Relaxed structures: NiSi2

Biaxial strain was applied to NiSi2 in the (001) plane. Positive strain is tensile. The atoms and the rest of the lattice relaxed, so that the only stress is the imposed one.

NiSi2 (Fm-3m), -1% biaxial strain in the (001) plane, relaxed in PBEsol (GPAW):
{"group": "I4/mmm", "cell": {"a": 3.78, "c": 5.478}, "sites": [["Ni", "2a", 0, 0, 0], ["Si", "4d", 0, 0.5, 0.25]]}

NiSi2 (Fm-3m), +1% biaxial strain in the (001) plane, relaxed in PBEsol (GPAW):
{"group": "I4/mmm", "cell": {"a": 3.856, "c": 5.322}, "sites": [["Ni", "2a", 0, 0, 0], ["Si", "4d", 0, 0.5, 0.25]]}

NiSi2 (Fm-3m), +2% biaxial strain in the (001) plane, relaxed in PBEsol (GPAW):
{"group": "I4/mmm", "cell": {"a": 3.895, "c": 5.251}, "sites": [["Ni", "2a", 0, 0, 0], ["Si", "4d", 0, 0.5, 0.25]]}

NiSi2 (Fm-3m), +2% biaxial strain in the (001) plane, other dimensions held, relaxed in PBEsol (GPAW):
{"group": "I4/mmm", "cell": {"a": 3.895, "c": 5.4}, "sites": [["Ni", "2a", 0, 0, 0], ["Si", "4d", 0, 0.5, 0.25]]}
